Relaxed structures: CdSnS2

In CdSnS2, every Cd atom was replaced by Zn or Hg. Each began in the structure of CdSnS2, and the atoms and the lattice relaxed within its symmetry.

CdSnS2 (P-6m2), unstable to distortion according to a learned potential, relaxed in rev-vdW-DF2 (VASP):
{"group": "P-6m2", "cell": {"a": 4.109, "c": 16.918}, "sites": [["Cd", "2g", 0, 0, 0.14], ["S", "2g", 0, 0, 0.31], ["S", "2h", "1/3", "2/3", 0.1074], ["Sn", "2h", "1/3", "2/3", 0.3857]]}

ZnSnS2 (P-6m2), unstable to distortion according to a learned potential, relaxed in rev-vdW-DF2 (VASP):
{"group": "P-6m2", "cell": {"a": 3.835, "c": 17.162}, "sites": [["S", "2g", 0, 0, 0.2937], ["S", "2h", "1/3", "2/3", 0.1108], ["Sn", "2h", "1/3", "2/3", 0.3772], ["Zn", "2g", 0, 0, 0.1307]]}

HgSnS2 (P-6m2), unstable to distortion according to a learned potential, relaxed in rev-vdW-DF2 (VASP):
{"group": "P-6m2", "cell": {"a": 4.128, "c": 17.299}, "sites": [["Hg", "2g", 0, 0, 0.1396], ["S", "2g", 0, 0, 0.3147], ["S", "2h", "1/3", "2/3", 0.1073], ["Sn", "2h", "1/3", "2/3", 0.3877]]}

HgSnS2 (P-6m2), held on the lattice of CdSnS2, relaxed in rev-vdW-DF2 (VASP):
{"group": "P-6m2", "cell": {"a": 4.1, "c": 16.956}, "sites": [["Hg", "2g", 0, 0, 0.1397], ["S", "2g", 0, 0, 0.3139], ["S", "2h", "1/3", "2/3", 0.1045], ["Sn", "2h", "1/3", "2/3", 0.3889]]}
